Computed properties of In3Ga3Al4P6Bi4 (Cm)

This crystal was derived from In3Al2P3Sb2 (R3m; itself made from InP by substitution) by replacing 50% of the In by Ga in an ordered pattern, then replacing Sb by Bi.

Method
Structure relaxed by r2SCAN in the program VASP. Relaxed separately: PBEsol (VASP) and the machine-learned potential PET-OMat-S.

Computing times, on virtual CPUs of a shared Intel Xeon server
Method | k-points | One run
r2SCAN (VASP) | 5×3×5 | 4.5 min on 8 CPUs
PBEsol (VASP) | 5×3×5 | 3.3 min on 6 CPUs
rMS-RPBEl (VASP) | 5×3×5 | 5.6 min on 8 CPUs
HSE06 (VASP) | 3×2×3 | 14 min on 16 CPUs
PET-OMat-S | n/a | under 1 s on 1 CPU
One run is the wall time to compute the 20-atom cell from scratch, at fixed geometry with those k-points, plus any analysis of its bands, orbitals and charges, which differs between methods.

The formation energy's elemental references include orthorhombic P.

Structure
The crystal is monoclinic (Cm). Its primitive cell in extended XYZ format, in Å:
20
Lattice="2.0992 -3.6359 0 6.274 3.6223 0.0019 -2.0918 1.2162 17.2714" pbc="T T T"
Al 2.075 -1.226 13.823
Al 4.211 2.431 13.889
Al 4.199 2.424 3.587
Al 2.068 -1.23 3.558
P -0.093 -0.054 7.313
P 4.289 0.052 7.561
P 6.256 1.188 4.289
P 2.097 1.21 4.155
P 4.274 2.467 1.226
P 2 -1.269 1.185
Ga -0.001 -0.001 0.51
Ga 4.239 0.023 9.924
Ga 6.263 1.192 6.677
In 4.182 -0.009 0.474
In -0.031 -0.018 9.813
In 2.114 1.22 6.73
Bi 6.285 1.205 15.003
Bi 2.087 1.205 14.859
Bi 2.17 -1.171 11.095
Bi 4.125 2.382 11.155

Properties
Formation energy (eV/atom): r2SCAN gives −0.212, PBEsol gives −0.093, PET-OMat-S gives −0.116
Volume per atom (Å³): r2SCAN gives 26.27, PBEsol gives 26.01, PET-OMat-S gives 27.08

It has no band gap in r2SCAN. LMBJ in the program VASP has no result, as it failed a test of convergence.

Stability
At 0 K, PET-OMat-S finds a vibration that is very soft or unstable.